Relaxed structures: Sc3InN

The amount of O in strained Sc3InN was varied, by putting it in place of one N atom in cells of 30 and 20 atoms. In each cell the atoms and the lattice normal to the strained plane relaxed.

Sc3InN (P4/mmm), under -0.5% of biaxial strain in the (001) plane, relaxed in PBE (VASP):
{"group": "P4/mmm", "cell": {"a": 4.448, "c": 4.487}, "sites": [["In", "1a", 0, 0, 0], ["N", "1d", 0.5, 0.5, 0.5], ["Sc", "1c", 0.5, 0.5, 0], ["Sc", "2e", 0, 0.5, 0.5]]}

O substituting for N in Sc3InN (P4/mmm), under -0.5% of biaxial strain in the (001) plane, 16.7% O, relaxed in PBE (VASP):
{"group": "C2/m", "cell": {"a": 12.633, "b": 8.896, "c": 10.009, "beta": 108.85}, "sites": [["In", "4f", 0.25, 0.25, 0.5], ["In", "8j", 0.0832, 0.2504, 0.8328], ["N", "2c", 0, 0, 0.5], ["N", "4i", 0.1666, 0.5, 0.1667], ["N", "4i", 0.1668, 0, 0.1666], ["O", "2d", 0, 0.5, 0.5], ["Sc", "2a", 0, 0, 0], ["Sc", "2b", 0, 0.5, 0], ["Sc", "4h", 0, 0.2473, 0.5], ["Sc", "4i", 0.0833, 0, 0.3331], ["Sc", "4i", 0.0844, 0.5, 0.3314], ["Sc", "4i", 0.1666, 0, 0.6668], ["Sc", "4i", 0.1684, 0.5, 0.6685], ["Sc", "4i", 0.2499, 0, 0.9997], ["Sc", "8j", 0.1666, 0.2499, 0.1663]]}

O substituting for N in Sc3InN (P4/mmm), under -0.5% of biaxial strain in the (001) plane, 25% O, relaxed in PBE (VASP):
{"group": "I4/mmm", "cell": {"a": 8.896, "c": 8.964}, "sites": [["In", "8f", 0.25, 0.25, 0.25], ["N", "2b", 0, 0, 0.5], ["N", "4c", 0, 0.5, 0], ["O", "2a", 0, 0, 0], ["Sc", "4d", 0, 0.5, 0.25], ["Sc", "4e", 0, 0, 0.253], ["Sc", "8i", 0, 0.2526, 0], ["Sc", "8j", 0, 0.25, 0.5]]}
